Relaxed structures: AgBiAsCl

Sheets with different numbers of (0001) layers were taken from layered AgBiAsCl, stacked as in the bulk. Indices refer to the conventional cell of the ordered crystal (R3m). Each sheet stands free in vacuum, and its atoms and in-plane lattice relaxed.

AgBiAsCl (R3m), relaxed in PBE+D3(BJ) (GPAW):
{"group": "R3m", "cell": {"a": 4.004, "c": 21.064}, "sites": [["Ag", "3a", 0, 0, 0.4998], ["As", "3a", 0, 0, 0.2459], ["Bi", "3a", 0, 0, 0.9881], ["Cl", "3a", 0, 0, 0.7662]]}

A sheet of AgBiAsCl (R3m), 1 layer, relaxed in PBE+D3(BJ) (GPAW):
4
Lattice="3.9577 0 0 -1.9788 3.4275 0 0 0 17.6751" pbc="T T F"
Cl 0 2.285 6.637
Ag 1.979 1.142 7.776
As 0 0 9.569
Bi 0 2.285 11.187

A sheet of AgBiAsCl (R3m), 2 layers, relaxed in PBE+D3(BJ) (GPAW):
8
Lattice="3.9111 0 0 -1.9556 3.3871 0 0 0 24.6966" pbc="T T F"
Cl 0 2.258 6.381
Ag 1.956 1.129 7.589
As 0 0 9.342
Bi 0 2.258 11.046
Cl 1.956 1.129 13.704
Ag 0 0 15.071
As 0 2.258 16.828
Bi 1.956 1.129 18.465

A sheet of AgBiAsCl (R3m), 4 layers, relaxed in PBE+D3(BJ) (GPAW):
16
Lattice="3.9618 0 0 -1.9809 3.431 0 0 0 38.7395" pbc="T T F"
Cl 0 2.287 6.384
Ag 1.981 1.144 7.543
As 0 0 9.314
Bi 0 2.287 10.932
Cl 1.981 1.144 13.424
Ag 0 0 14.796
As 0 2.287 16.534
Bi 1.981 1.144 18.14
Cl 0 0 20.61
Ag 0 2.287 21.995
As 1.981 1.144 23.726
Bi 0 0 25.333
Cl 0 2.287 27.808
Ag 1.981 1.144 29.203
As 0 0 30.911
Bi 0 2.287 32.539
